Relaxed structures: In3GaP4

One point defect at a time was put into In3GaP4: P vacancy (next to 1 Ga and 3 In); P-on-Ga antisite. The perfect cell has 32 atoms. Its lattice was held, and the atoms relaxed.

A neutral P vacancy (next to 1 Ga and 3 In) in In3GaP4 (Amm2), 32-atom cell, relaxed in r2SCAN:
31
Lattice="0 8.1972 0 8.1859 -4.0986 -5.8037 -8.1859 -4.0986 -5.8037" pbc="T T T"
In 0.022 -1.928 -8.66
In 4.071 -1.928 -8.66
In -4.066 1.955 -8.681
In 0.034 2.031 -8.668
In 4.059 2.031 -8.668
P -4.138 -0.212 -7.402
P -4.094 -4.179 -7.133
P -0.019 -4.053 -7.135
P 4.112 -4.053 -7.135
P 0.13 0.076 -7.071
P 3.963 0.076 -7.071
Ga 2.046 -3.569 -6.087
In -6.139 -0.059 -5.855
In -2.106 -0.031 -5.878
In 6.199 -0.031 -5.878
Ga -6.139 4.041 -5.796
Ga -2.086 4.107 -5.755
Ga 6.179 4.107 -5.755
In 2.046 0.463 -5.249
P -6.139 -2.174 -4.422
P -2.079 -2.129 -4.394
P 6.172 -2.129 -4.394
P 2.046 -2.017 -4.367
P -6.139 2.083 -4.423
P -2.091 2.112 -4.437
P 6.184 2.112 -4.437
In 0.13 1.798 -3.142
In 3.962 1.798 -3.142
In -0.027 6.053 -2.877
P 0.045 3.887 -1.599
P 0.002 -0.08 -1.329

A neutral P vacancy (next to 1 Ga and 3 In) in In3GaP4 (Amm2), 32-atom cell, relaxed in PBEsol:
31
Lattice="0 8.1622 0 8.1525 -4.0811 -5.7763 -8.1525 -4.0811 -5.7763" pbc="T T T"
In 0.014 -1.929 -8.617
In 4.062 -1.929 -8.617
In -4.053 1.952 -8.642
In 0.031 2.02 -8.629
In 4.045 2.02 -8.629
P -4.123 -0.205 -7.364
P -4.082 -4.159 -7.1
P -0.026 -4.042 -7.106
P 4.102 -4.042 -7.106
P 0.133 0.071 -7.038
P 3.944 0.071 -7.038
Ga 2.038 -3.571 -6.054
In -6.114 -0.05 -5.821
In -2.095 -0.03 -5.849
In 6.171 -0.03 -5.849
Ga -6.114 4.026 -5.769
Ga -2.073 4.087 -5.731
Ga 6.149 4.087 -5.731
In 2.038 0.464 -5.25
P -6.114 -2.16 -4.401
P -2.069 -2.119 -4.374
P 6.145 -2.119 -4.374
P 2.038 -1.996 -4.352
P -6.114 2.077 -4.396
P -2.061 2.098 -4.408
P 6.137 2.098 -4.408
In 0.16 1.797 -3.118
In 3.916 1.797 -3.118
In -0.023 6.033 -2.866
P 0.047 3.876 -1.588
P 0.005 -0.078 -1.324

A neutral P-on-Ga antisite in In3GaP4 (Amm2), 32-atom cell, relaxed in r2SCAN:
{"group": "Imm2", "cell": {"a": 8.197, "b": 16.372, "c": 11.607}, "sites": [["Ga", "2a", 0, 0, 0.9982], ["Ga", "4d", 0, 0.2432, 0.0022], ["In", "2a", 0, 0, 0.502], ["In", "2b", 0, 0.5, 0.4964], ["In", "4d", 0, 0.2505, 0.4975], ["In", "8e", 0.2471, 0.3738, 0.2478], ["In", "8e", 0.2476, 0.3742, 0.7512], ["P", "2b", 0, 0.5, 0.004], ["P", "4c", 0.2307, 0.5, 0.8837], ["P", "4c", 0.2394, 0, 0.8771], ["P", "4d", 0, 0.1206, 0.1175], ["P", "4d", 0, 0.126, 0.6242], ["P", "4d", 0, 0.3641, 0.1134], ["P", "4d", 0, 0.3755, 0.6236], ["P", "8e", 0.2373, 0.249, 0.8813]]}

A neutral P-on-Ga antisite in In3GaP4 (Amm2), 32-atom cell, relaxed in PBEsol:
{"group": "Imm2", "cell": {"a": 8.162, "b": 16.305, "c": 11.553}, "sites": [["Ga", "2b", 0, 0.5, 0.9985], ["Ga", "4d", 0, 0.2569, 0.0019], ["In", "2a", 0, 0, 0.4965], ["In", "2b", 0, 0.5, 0.5018], ["In", "4d", 0, 0.2493, 0.4976], ["In", "8e", 0.2467, 0.1259, 0.2474], ["In", "8e", 0.248, 0.1255, 0.7517], ["P", "2a", 0, 0, 0.0049], ["P", "4c", 0.2311, 0, 0.8847], ["P", "4c", 0.2395, 0.5, 0.8772], ["P", "4d", 0, 0.1243, 0.6241], ["P", "4d", 0, 0.1339, 0.1115], ["P", "4d", 0, 0.3739, 0.6242], ["P", "4d", 0, 0.3792, 0.118], ["P", "8e", 0.2379, 0.2512, 0.8809]]}
